Computed properties of Ta2Mo5 (C2/m)

The starting structure is a calculated one from the Alexandria database (agm003258748).

r2SCAN: meta-GGA DFT (our DFT code), gave the structure
PBEsol: plane-wave DFT (our DFT code), relaxed for itself
RPA@r2SCAN: random-phase approximation (VASP), at the r2SCAN geometry
PET-OMAD-S: machine-learned potential, relaxed for itself

Computing times, on virtual CPUs of a shared AMD EPYC server
Method | k-points | One run
r2SCAN (our DFT code) | 13×13×6 | 2.1 min on 1 CPU
r2SCAN (VASP) | 13×13×6 | not given
PBEsol (our DFT code) | 13×13×6 | 74 s on 1 CPU
r2SCAN-L (VASP) | 13×13×6 | not given
r2SCAN+SOC (our DFT code) | 13×13×6 | 2.5 min on 4 CPUs
HSE06 (our DFT code) | 11×11×5 | 69 s on 8 CPUs
RPA@r2SCAN (VASP) | n/a | not given
PET-OMAD-S | n/a | under 1 s on 1 CPU
One run is the wall time to compute the 7-atom cell from scratch, at fixed geometry with those k-points, plus any analysis of its bands, orbitals and charges, which differs between methods. The RPA's time for a cell covers about twenty starts of its program, on the primitive cell and several k-meshes, which count as one run.

The RPA's numerical error is about 5 meV per atom in a crystal with a clear gap and 15 in one without, or at times three times that, so it doesn't resolve smaller differences. The density of states is a broadened average over interpolated bands, and can be 20% or more from the value at the Fermi level itself.

data_Ta2Mo5
_symmetry_space_group_name_H-M 'C2/m'
_symmetry_Int_Tables_number 12
_cell_length_a 10.112
_cell_length_b 3.185
_cell_length_c 7.12
_cell_angle_alpha 90
_cell_angle_beta 98.09
_cell_angle_gamma 90
loop_
_atom_site_label
_atom_site_fract_x
_atom_site_fract_y
_atom_site_fract_z
Mo1 0 0 0
Mo2 0.147 0 0.427
Mo3 0.7113 0 0.1404
Ta1 0.4292 0 0.2859

Formation energy (eV/atom): r2SCAN gives −0.151, PBEsol gives −0.143, RPA@r2SCAN gives −0.141, PET-OMAD-S gives −0.127
Volume per atom (Å³): r2SCAN gives 16.22, PBEsol gives 15.90, PET-OMAD-S gives 15.91
Bulk modulus (GPa): PET-OMAD-S gives 238
Density of states at E_F (states/eV per atom): r2SCAN gives 0.46, PBEsol gives 0.49
Highest phonon at Γ (cm⁻¹): PBEsol gives 263, PET-OMAD-S gives 259

It has no band gap in r2SCAN, and the states at the Fermi level are mainly Mo d. It has none in HSE06 either.

At 0 K, PBEsol finds no imaginary vibration at the zone centre.